Crystal record: SrNiZnGa (R3m)

This crystal was derived from SrPdZnGa (R3m) by replacing Pd by Ag, then replacing Ag by Ni.

How was it computed?
Our DFT code relaxed the cell in r2SCAN, with our DFT code's soft PAW datasets, plane waves to 500 eV, Gaussian smearing of 0.1 eV. A copy was also relaxed with the hybrid HSE06 (our DFT code) and PBEsol (our DFT code).

Computing times, on virtual CPUs of a shared AMD EPYC server
Method | k-points | One run
r2SCAN (our DFT code) | 9×9×9 | 52 s on 1 CPU
PBEsol (our DFT code) | 9×9×9 | 30 s on 1 CPU
revTPSS (VASP) | 9×9×9 | not given
HSE06 (our DFT code) | 7×7×7 | 83 s on 2 CPUs
RPA@r2SCAN (VASP) | n/a | not given
PBEsol+DMFT (w2dynamics) | 12×12×12 | not given
One run is the wall time to compute the 4-atom cell from scratch, at fixed geometry with those k-points, plus any analysis of its bands, orbitals and charges, which differs between methods. The RPA's time for a cell covers about twenty starts of its program, on the primitive cell and several k-meshes, which count as one run. DMFT's k-points and times are for primitive cells, which can have fewer atoms, and one run covers its bands and all the iterations of its loop.

The properties listed below are for a state with no moment on Ni. HSE06 tends to make a metal's bands too wide and its moments too large, so a GGA is often nearer to measurement. The density of states is a broadened average over interpolated bands, and can be 20% or more from the value at the Fermi level itself.

Where are the atoms?
The crystal is trigonal (R3m). Its primitive cell in POSCAR format:
SrNiZnGa
1.0
2.1103 3.6552 0
4.2206 0 0
-2.1103 -1.2184 -5.4807
Zn Ga Sr Ni
1 1 1 1
Direct
0.5219 0.5219 0.5656
0.81 0.81 0.4301
0.0015 0.0015 0.0044
0.1856 0.1856 0.5569

What does the calculation predict?
Property | r2SCAN | HSE06 | PBEsol
Formation energy (eV/atom) | −0.335 | −0.313 | −0.311
Volume per atom (Å³) | 21.14 | 21.64 | 20.65
Bulk modulus (GPa) | n/a | 54 | 60
Density of states at E_F (states/eV per atom) | 0.53 | 0.43 | 0.56
Shear modulus (GPa) | n/a | 22 | 25
Debye temperature from elasticity (K) | n/a | 243 | 257

It has no band gap in r2SCAN, and the states at the Fermi level are mainly Ga p and Ni d. It has none in HSE06 either. Dynamical mean-field theory (PBEsol+DMFT in w2dynamics; U = 8.5 eV and J = 0.93 eV on Ni d) describes the paramagnet at 600 K. Such results depend on U and J. The paramagnet is a Fermi liquid. It has a mass enhancement of 1.1 and no large unscreened d moment.

What is known of its stability?
At 0 K, r2SCAN finds no imaginary vibration at the zone centre. The RPA's numerical error is about 5 meV per atom in a crystal with a clear gap and 15 in one without, or at times three times that, so it doesn't resolve smaller differences. Its formation energies count from magnetic elements whose own energies can be 0.1 to 0.2 eV per atom off. In RPA@r2SCAN (VASP), at the r2SCAN geometry, this crystal's formation energy from the elements is −0.297 eV/atom.